Relaxed structures: Cd3ZnS4

A uniaxial stress strained Cd3ZnS4 along [100]. Positive strain is tensile. Indices refer to the conventional cell of the ordered crystal (Cm). On the hexagonal axes of the simpler crystal in which Zn and Cd aren't told apart, [100] is of the type <10-12>. The atoms and the rest of the lattice relaxed, so that the only stress is the imposed one.

Cd3ZnS4 (Cm), relaxed in r2SCAN (VASP):
{"group": "Cm", "cell": {"a": 15.059, "b": 4.06, "c": 7.065, "beta": 117.76}, "sites": [["Cd", "2a", 0.0044, 0, 0.3374], ["Cd", "2a", 0.2512, 0, 0.9201], ["Cd", "2a", 0.4923, 0, 0.8274], ["S", "2a", 0.0618, 0, 0.7323], ["S", "2a", 0.0725, 0.5, 0.234], ["S", "2a", 0.3014, 0, 0.6181], ["S", "2a", 0.3131, 0.5, 0.1646], ["Zn", "2a", 0.2492, 0.5, 0.4121]]}

Cd3ZnS4 (Cm), relaxed in optB88-vdW (SIESTA):
{"group": "Cm", "cell": {"a": 15.216, "b": 4.103, "c": 7.119, "beta": 117.69}, "sites": [["Cd", "2a", 0.0046, 0, 0.3376], ["Cd", "2a", 0.2508, 0, 0.9205], ["Cd", "2a", 0.492, 0, 0.8266], ["S", "2a", 0.0618, 0, 0.7329], ["S", "2a", 0.0718, 0.5, 0.2332], ["S", "2a", 0.3017, 0, 0.6201], ["S", "2a", 0.3138, 0.5, 0.163], ["Zn", "2a", 0.2494, 0.5, 0.4121]]}

Cd3ZnS4 (Cm), -2.4% uniaxial strain along [100], relaxed in r2SCAN (VASP):
{"group": "Cm", "cell": {"a": 14.696, "b": 4.091, "c": 7.054, "beta": 116.5}, "sites": [["Cd", "2a", 0.0058, 0, 0.3422], ["Cd", "2a", 0.2525, 0, 0.9216], ["Cd", "2a", 0.4926, 0, 0.8312], ["S", "2a", 0.061, 0, 0.7331], ["S", "2a", 0.0715, 0.5, 0.2336], ["S", "2a", 0.3004, 0, 0.6129], ["S", "2a", 0.3126, 0.5, 0.1596], ["Zn", "2a", 0.2495, 0.5, 0.4119]]}

Cd3ZnS4 (Cm), -2.4% uniaxial strain along [100], relaxed in PBEsol (GPAW):
{"group": "Cm", "cell": {"a": 14.555, "b": 4.05, "c": 6.98, "beta": 116.54}, "sites": [["Cd", "2a", 0.0069, 0.5, 0.1684], ["Cd", "2a", 0.2478, 0.5, 0.0788], ["Cd", "2a", 0.4948, 0.5, 0.6591], ["S", "2a", 0.1875, 0, 0.8417], ["S", "2a", 0.199, 0.5, 0.3853], ["S", "2a", 0.4289, 0, 0.7665], ["S", "2a", 0.4391, 0.5, 0.2676], ["Zn", "2a", 0.2499, 0, 0.5866]]}

Cd3ZnS4 (Cm), -2.4% uniaxial strain along [100], relaxed in optB88-vdW (SIESTA):
{"group": "Cm", "cell": {"a": 14.855, "b": 4.133, "c": 7.107, "beta": 116.41}, "sites": [["Cd", "2a", 0.0076, 0.5, 0.1693], ["Cd", "2a", 0.248, 0.5, 0.0784], ["Cd", "2a", 0.4943, 0.5, 0.6576], ["S", "2a", 0.1867, 0, 0.8424], ["S", "2a", 0.1992, 0.5, 0.3854], ["S", "2a", 0.4291, 0, 0.7668], ["S", "2a", 0.4389, 0.5, 0.2661], ["Zn", "2a", 0.2502, 0, 0.5881]]}

Cd3ZnS4 (Cm), -1.2% uniaxial strain along [100], relaxed in r2SCAN (VASP):
{"group": "Cm", "cell": {"a": 14.877, "b": 4.075, "c": 7.06, "beta": 117.13}, "sites": [["Cd", "2a", 0.0052, 0, 0.3402], ["Cd", "2a", 0.2519, 0, 0.9208], ["Cd", "2a", 0.4924, 0, 0.8293], ["S", "2a", 0.0615, 0, 0.733], ["S", "2a", 0.0719, 0.5, 0.2337], ["S", "2a", 0.3008, 0, 0.6154], ["S", "2a", 0.3129, 0.5, 0.162], ["Zn", "2a", 0.2493, 0.5, 0.4116]]}

Cd3ZnS4 (Cm), -1.2% uniaxial strain along [100], relaxed in PBEsol (GPAW):
{"group": "Cm", "cell": {"a": 14.733, "b": 4.035, "c": 6.986, "beta": 117.16}, "sites": [["Cd", "2a", 0.0046, 0, 0.3386], ["Cd", "2a", 0.2516, 0, 0.9206], ["Cd", "2a", 0.4929, 0, 0.8295], ["S", "2a", 0.0613, 0, 0.732], ["S", "2a", 0.0716, 0.5, 0.2335], ["S", "2a", 0.3014, 0, 0.6173], ["S", "2a", 0.3128, 0.5, 0.161], ["Zn", "2a", 0.2498, 0.5, 0.4134]]}

Cd3ZnS4 (Cm), -1.2% uniaxial strain along [100], relaxed in optB88-vdW (SIESTA):
{"group": "Cm", "cell": {"a": 15.038, "b": 4.115, "c": 7.116, "beta": 117.06}, "sites": [["Cd", "2a", 0.0077, 0.5, 0.1714], ["Cd", "2a", 0.2487, 0.5, 0.0789], ["Cd", "2a", 0.495, 0.5, 0.6604], ["S", "2a", 0.1865, 0, 0.8395], ["S", "2a", 0.1986, 0.5, 0.3822], ["S", "2a", 0.4286, 0, 0.7669], ["S", "2a", 0.4385, 0.5, 0.2671], ["Zn", "2a", 0.2503, 0, 0.5876]]}

Cd3ZnS4 (Cm), +1.2% uniaxial strain along [100], relaxed in r2SCAN (VASP):
{"group": "Cm", "cell": {"a": 15.078, "b": 4.046, "c": 7.069, "beta": 117.22}, "sites": [["Cd", "2a", 0.0037, 0, 0.6725], ["Cd", "2a", 0.2503, 0, 0.5818], ["Cd", "2a", 0.4921, 0, 0.1583], ["S", "2a", 0.0619, 0, 0.3917], ["S", "2a", 0.0731, 0.5, 0.9115], ["S", "2a", 0.302, 0, 0.9833], ["S", "2a", 0.3134, 0.5, 0.4603], ["Zn", "2a", 0.2494, 0.5, 0.0866]]}

Cd3ZnS4 (Cm), +1.2% uniaxial strain along [100], relaxed in PBEsol (GPAW):
{"group": "Cm", "cell": {"a": 14.923, "b": 4.007, "c": 6.992, "beta": 117.16}, "sites": [["Cd", "2a", 0.0033, 0, 0.672], ["Cd", "2a", 0.2504, 0, 0.5823], ["Cd", "2a", 0.4925, 0, 0.1588], ["S", "2a", 0.0621, 0, 0.392], ["S", "2a", 0.0725, 0.5, 0.9104], ["S", "2a", 0.3026, 0, 0.9832], ["S", "2a", 0.3134, 0.5, 0.4613], ["Zn", "2a", 0.2494, 0.5, 0.0859]]}

Cd3ZnS4 (Cm), +1.2% uniaxial strain along [100], relaxed in optB88-vdW (SIESTA):
{"group": "Cm", "cell": {"a": 15.23, "b": 4.09, "c": 7.122, "beta": 117.09}, "sites": [["Cd", "2a", 0.0036, 0, 0.6722], ["Cd", "2a", 0.2501, 0, 0.581], ["Cd", "2a", 0.4921, 0, 0.159], ["S", "2a", 0.0621, 0, 0.3915], ["S", "2a", 0.0723, 0.5, 0.9103], ["S", "2a", 0.3025, 0, 0.9825], ["S", "2a", 0.3139, 0.5, 0.463], ["Zn", "2a", 0.2494, 0.5, 0.0866]]}

Cd3ZnS4 (Cm), +2.4% uniaxial strain along [100], relaxed in r2SCAN (VASP):
{"group": "Cm", "cell": {"a": 15.051, "b": 4.033, "c": 7.07, "beta": 116.32}, "sites": [["Cd", "2a", 0.003, 0, 0.6732], ["Cd", "2a", 0.2497, 0, 0.5817], ["Cd", "2a", 0.492, 0, 0.1596], ["S", "2a", 0.0622, 0, 0.3923], ["S", "2a", 0.0735, 0.5, 0.9116], ["S", "2a", 0.3026, 0, 0.9824], ["S", "2a", 0.3136, 0.5, 0.4589], ["Zn", "2a", 0.2493, 0.5, 0.0863]]}

Cd3ZnS4 (Cm), +2.4% uniaxial strain along [100], relaxed in PBEsol (GPAW):
{"group": "Cm", "cell": {"a": 14.894, "b": 3.994, "c": 6.994, "beta": 116.26}, "sites": [["Cd", "2a", 0.0026, 0, 0.6725], ["Cd", "2a", 0.2499, 0, 0.5825], ["Cd", "2a", 0.4923, 0, 0.1599], ["S", "2a", 0.0625, 0, 0.3923], ["S", "2a", 0.0728, 0.5, 0.9103], ["S", "2a", 0.3031, 0, 0.9824], ["S", "2a", 0.3137, 0.5, 0.4601], ["Zn", "2a", 0.2491, 0.5, 0.0859]]}

Cd3ZnS4 (Cm), +2.4% uniaxial strain along [100], relaxed in optB88-vdW (SIESTA):
{"group": "Cm", "cell": {"a": 15.202, "b": 4.075, "c": 7.126, "beta": 116.2}, "sites": [["Cd", "2a", 0.003, 0, 0.6728], ["Cd", "2a", 0.2497, 0, 0.5812], ["Cd", "2a", 0.492, 0, 0.1606], ["S", "2a", 0.0626, 0, 0.3922], ["S", "2a", 0.0725, 0.5, 0.9104], ["S", "2a", 0.3031, 0, 0.9815], ["S", "2a", 0.3142, 0.5, 0.4613], ["Zn", "2a", 0.2489, 0.5, 0.086]]}

Cd3ZnS4 (Cm), +2.4% uniaxial strain along [100], other dimensions held, relaxed in r2SCAN (VASP):
{"group": "Cm", "cell": {"a": 15.219, "b": 4.059, "c": 7.1, "beta": 116.9}, "sites": [["Cd", "2a", 0.0032, 0, 0.672], ["Cd", "2a", 0.2497, 0, 0.5812], ["Cd", "2a", 0.4922, 0, 0.1587], ["S", "2a", 0.0622, 0, 0.3923], ["S", "2a", 0.0734, 0.5, 0.9115], ["S", "2a", 0.3027, 0, 0.9837], ["S", "2a", 0.3135, 0.5, 0.4603], ["Zn", "2a", 0.249, 0.5, 0.0862]]}

Cd3ZnS4 (Cm), +2.4% uniaxial strain along [100], other dimensions held, relaxed in PBEsol (GPAW):
{"group": "Cm", "cell": {"a": 15.065, "b": 4.02, "c": 7.026, "beta": 116.85}, "sites": [["Cd", "2a", 0.0028, 0, 0.6717], ["Cd", "2a", 0.2497, 0, 0.5815], ["Cd", "2a", 0.4925, 0, 0.1591], ["S", "2a", 0.0623, 0, 0.3925], ["S", "2a", 0.0728, 0.5, 0.9106], ["S", "2a", 0.3033, 0, 0.9834], ["S", "2a", 0.3136, 0.5, 0.4615], ["Zn", "2a", 0.2491, 0.5, 0.0858]]}

Cd3ZnS4 (Cm), +2.4% uniaxial strain along [100], other dimensions held, relaxed in optB88-vdW (SIESTA):
{"group": "Cm", "cell": {"a": 15.38, "b": 4.103, "c": 7.159, "beta": 116.81}, "sites": [["Cd", "2a", 0.0028, 0, 0.6713], ["Cd", "2a", 0.2495, 0, 0.5812], ["Cd", "2a", 0.4926, 0, 0.159], ["S", "2a", 0.0624, 0, 0.3922], ["S", "2a", 0.0725, 0.5, 0.9098], ["S", "2a", 0.3035, 0, 0.9834], ["S", "2a", 0.3138, 0.5, 0.463], ["Zn", "2a", 0.249, 0.5, 0.086]]}
